Relaxed structures: AlNbO4

Biaxial strain was applied to AlNbO4 in the (001) plane. Positive strain is tensile. The atoms and the rest of the lattice relaxed, so that the only stress is the imposed one.

AlNbO4 (I-4m2), relaxed in r2SCAN (VASP):
{"group": "I-4m2", "cell": {"a": 3.803, "c": 9.462}, "sites": [["Al", "2a", 0, 0, 0], ["Nb", "2c", 0, 0.5, 0.25], ["O", "4e", 0, 0, 0.2013], ["O", "4f", 0, 0.5, 0.0391]]}

AlNbO4 (I-4m2), relaxed in SCAN (VASP):
{"group": "I-4m2", "cell": {"a": 3.796, "c": 9.45}, "sites": [["Al", "2a", 0, 0, 0], ["Nb", "2c", 0, 0.5, 0.25], ["O", "4e", 0, 0, 0.2014], ["O", "4f", 0, 0.5, 0.039]]}

AlNbO4 (I-4m2), -2% biaxial strain in the (001) plane, relaxed in r2SCAN (VASP):
{"group": "I-4m2", "cell": {"a": 3.727, "c": 9.69}, "sites": [["Al", "2a", 0, 0, 0], ["Nb", "2c", 0, 0.5, 0.25], ["O", "4e", 0, 0, 0.1984], ["O", "4f", 0, 0.5, 0.0418]]}

AlNbO4 (I-4m2), -2% biaxial strain in the (001) plane, relaxed in PBEsol (VASP):
{"group": "I-4m2", "cell": {"a": 3.722, "c": 9.727}, "sites": [["Al", "2a", 0, 0, 0], ["Nb", "2c", 0, 0.5, 0.25], ["O", "4e", 0, 0, 0.1988], ["O", "4f", 0, 0.5, 0.0428]]}

AlNbO4 (I-4m2), -2% biaxial strain in the (001) plane, relaxed in SCAN (VASP):
{"group": "I-4m2", "cell": {"a": 3.72, "c": 9.685}, "sites": [["Al", "2a", 0, 0, 0], ["Nb", "2c", 0, 0.5, 0.25], ["O", "4e", 0, 0, 0.1982], ["O", "4f", 0, 0.5, 0.0419]]}

AlNbO4 (I-4m2), -1% biaxial strain in the (001) plane, relaxed in r2SCAN (VASP):
{"group": "I-4m2", "cell": {"a": 3.765, "c": 9.572}, "sites": [["Al", "2a", 0, 0, 0], ["Nb", "2c", 0, 0.5, 0.25], ["O", "4e", 0, 0, 0.1999], ["O", "4f", 0, 0.5, 0.0404]]}

AlNbO4 (I-4m2), -1% biaxial strain in the (001) plane, relaxed in PBEsol (VASP):
{"group": "I-4m2", "cell": {"a": 3.76, "c": 9.604}, "sites": [["Al", "2a", 0, 0, 0], ["Nb", "2c", 0, 0.5, 0.25], ["O", "4e", 0, 0, 0.2004], ["O", "4f", 0, 0.5, 0.0413]]}

AlNbO4 (I-4m2), -1% biaxial strain in the (001) plane, relaxed in SCAN (VASP):
{"group": "I-4m2", "cell": {"a": 3.758, "c": 9.565}, "sites": [["Al", "2a", 0, 0, 0], ["Nb", "2c", 0, 0.5, 0.25], ["O", "4e", 0, 0, 0.1997], ["O", "4f", 0, 0.5, 0.0405]]}

AlNbO4 (I-4m2), +1% biaxial strain in the (001) plane, relaxed in r2SCAN (VASP):
{"group": "I-4m2", "cell": {"a": 3.841, "c": 9.361}, "sites": [["Al", "2a", 0, 0, 0], ["Nb", "2c", 0, 0.5, 0.25], ["O", "4e", 0, 0, 0.2026], ["O", "4f", 0, 0.5, 0.0379]]}

AlNbO4 (I-4m2), +1% biaxial strain in the (001) plane, relaxed in PBEsol (VASP):
{"group": "I-4m2", "cell": {"a": 3.836, "c": 9.384}, "sites": [["Al", "2a", 0, 0, 0], ["Nb", "2c", 0, 0.5, 0.25], ["O", "4e", 0, 0, 0.2033], ["O", "4f", 0, 0.5, 0.0386]]}

AlNbO4 (I-4m2), +1% biaxial strain in the (001) plane, relaxed in SCAN (VASP):
{"group": "I-4m2", "cell": {"a": 3.834, "c": 9.349}, "sites": [["Al", "2a", 0, 0, 0], ["Nb", "2c", 0, 0.5, 0.25], ["O", "4e", 0, 0, 0.2027], ["O", "4f", 0, 0.5, 0.0378]]}

AlNbO4 (I-4m2), +2% biaxial strain in the (001) plane, relaxed in r2SCAN (VASP):
{"group": "I-4m2", "cell": {"a": 3.879, "c": 9.267}, "sites": [["Al", "2a", 0, 0, 0], ["Nb", "2c", 0, 0.5, 0.25], ["O", "4e", 0, 0, 0.2038], ["O", "4f", 0, 0.5, 0.0367]]}

AlNbO4 (I-4m2), +2% biaxial strain in the (001) plane, relaxed in PBEsol (VASP):
{"group": "I-4m2", "cell": {"a": 3.874, "c": 9.285}, "sites": [["Al", "2a", 0, 0, 0], ["Nb", "2c", 0, 0.5, 0.25], ["O", "4e", 0, 0, 0.2047], ["O", "4f", 0, 0.5, 0.0373]]}

AlNbO4 (I-4m2), +2% biaxial strain in the (001) plane, relaxed in SCAN (VASP):
{"group": "I-4m2", "cell": {"a": 3.872, "c": 9.254}, "sites": [["Al", "2a", 0, 0, 0], ["Nb", "2c", 0, 0.5, 0.25], ["O", "4e", 0, 0, 0.2039], ["O", "4f", 0, 0.5, 0.0367]]}

AlNbO4 (I-4m2), +2% biaxial strain in the (001) plane, other dimensions held, relaxed in r2SCAN (VASP):
{"group": "I-4m2", "cell": {"a": 3.879, "c": 9.463}, "sites": [["Al", "2a", 0, 0, 0], ["Nb", "2c", 0, 0.5, 0.25], ["O", "4e", 0, 0, 0.202], ["O", "4f", 0, 0.5, 0.0399]]}

AlNbO4 (I-4m2), +2% biaxial strain in the (001) plane, other dimensions held, relaxed in PBEsol (VASP):
{"group": "I-4m2", "cell": {"a": 3.874, "c": 9.49}, "sites": [["Al", "2a", 0, 0, 0], ["Nb", "2c", 0, 0.5, 0.25], ["O", "4e", 0, 0, 0.2027], ["O", "4f", 0, 0.5, 0.0407]]}

AlNbO4 (I-4m2), +2% biaxial strain in the (001) plane, other dimensions held, relaxed in SCAN (VASP):
{"group": "I-4m2", "cell": {"a": 3.872, "c": 9.45}, "sites": [["Al", "2a", 0, 0, 0], ["Nb", "2c", 0, 0.5, 0.25], ["O", "4e", 0, 0, 0.2021], ["O", "4f", 0, 0.5, 0.0398]]}
